Relaxed structures: Mg3Zn3S5Se

In Mg3Zn3S5Se, one Zn atom in 12 (site 1 of 3) was replaced by Ga or Sb. All runs used one cell of 48 atoms, in which the atoms and the lattice relaxed.

Mg3Zn3S5Se (P3m1), relaxed in PBEsol:
{"group": "P3m1", "cell": {"a": 3.919, "c": 19.3}, "sites": [["Mg", "1a", 0, 0, 0.3298], ["Mg", "1b", "1/3", "2/3", 0.0015], ["Mg", "1c", "2/3", "1/3", 0.8297], ["S", "1a", 0, 0, 0.7858], ["S", "1b", "1/3", "2/3", 0.1286], ["S", "1b", "1/3", "2/3", 0.6289], ["S", "1c", "2/3", "1/3", 0.286], ["S", "1c", "2/3", "1/3", 0.9565], ["Se", "1a", 0, 0, 0.4632], ["Zn", "1a", 0, 0, 0.6654], ["Zn", "1b", "1/3", "2/3", 0.5088], ["Zn", "1c", "2/3", "1/3", 0.1657]]}

Ga substituting for Zn (site 1 of 3) in Mg3Zn3S5Se (P3m1), 1 in 12, spin-polarized, relaxed in PBEsol:
{"group": "P3m1", "cell": {"a": 7.878, "c": 19.276}, "sites": [["Ga", "1a", 0, 0, 0.6603], ["Mg", "1a", 0, 0, 0.3308], ["Mg", "1b", "1/3", "2/3", 0.83], ["Mg", "1c", "2/3", "1/3", 0.0023], ["Mg", "3d", 0.1668, 0.3336, 0.0019], ["Mg", "3d", 0.3339, 0.1669, 0.8307], ["Mg", "3d", 0.5002, 0.0005, 0.3285], ["S", "1a", 0, 0, 0.7857], ["S", "1b", "1/3", "2/3", 0.2861], ["S", "1b", "1/3", "2/3", 0.9569], ["S", "1c", "2/3", "1/3", 0.1295], ["S", "1c", "2/3", "1/3", 0.6293], ["S", "3d", 0.1667, 0.3334, 0.129], ["S", "3d", 0.1736, 0.3473, 0.628], ["S", "3d", 0.3321, 0.1661, 0.2863], ["S", "3d", 0.3334, 0.1667, 0.9574], ["S", "3d", 0.5002, 0.0005, 0.7867], ["Se", "1a", 0, 0, 0.4653], ["Se", "3d", 0.5007, 0.0015, 0.4624], ["Zn", "1b", "1/3", "2/3", 0.1654], ["Zn", "1c", "2/3", "1/3", 0.5086], ["Zn", "3d", 0.1685, 0.3371, 0.5072], ["Zn", "3d", 0.3328, 0.1664, 0.1655], ["Zn", "3d", 0.5007, 0.0014, 0.6664]]}

Sb substituting for Zn (site 1 of 3) in Mg3Zn3S5Se (P3m1), 1 in 12, spin-polarized, relaxed in PBEsol:
{"group": "P3m1", "cell": {"a": 7.914, "c": 19.408}, "sites": [["Mg", "1a", 0, 0, 0.3306], ["Mg", "1b", "1/3", "2/3", 0.8299], ["Mg", "1c", "2/3", "1/3", 0.0068], ["Mg", "3d", 0.1671, 0.3342, 0.0024], ["Mg", "3d", 0.3354, 0.1677, 0.8353], ["Mg", "3d", 0.5007, 0.0013, 0.326], ["S", "1a", 0, 0, 0.8012], ["S", "1b", "1/3", "2/3", 0.2855], ["S", "1b", "1/3", "2/3", 0.9565], ["S", "1c", "2/3", "1/3", 0.1325], ["S", "1c", "2/3", "1/3", 0.6286], ["S", "3d", 0.1669, 0.3338, 0.1292], ["S", "3d", 0.1877, 0.3754, 0.6227], ["S", "3d", 0.3305, 0.1652, 0.2857], ["S", "3d", 0.3373, 0.1687, 0.9612], ["S", "3d", 0.5013, 0.0025, 0.7878], ["Sb", "1a", 0, 0, 0.6495], ["Se", "1a", 0, 0, 0.4653], ["Se", "3d", 0.5024, 0.0047, 0.4594], ["Zn", "1b", "1/3", "2/3", 0.1652], ["Zn", "1c", "2/3", "1/3", 0.5077], ["Zn", "3d", 0.1711, 0.3422, 0.5028], ["Zn", "3d", 0.3313, 0.1656, 0.1654], ["Zn", "3d", 0.5027, 0.0055, 0.669]]}
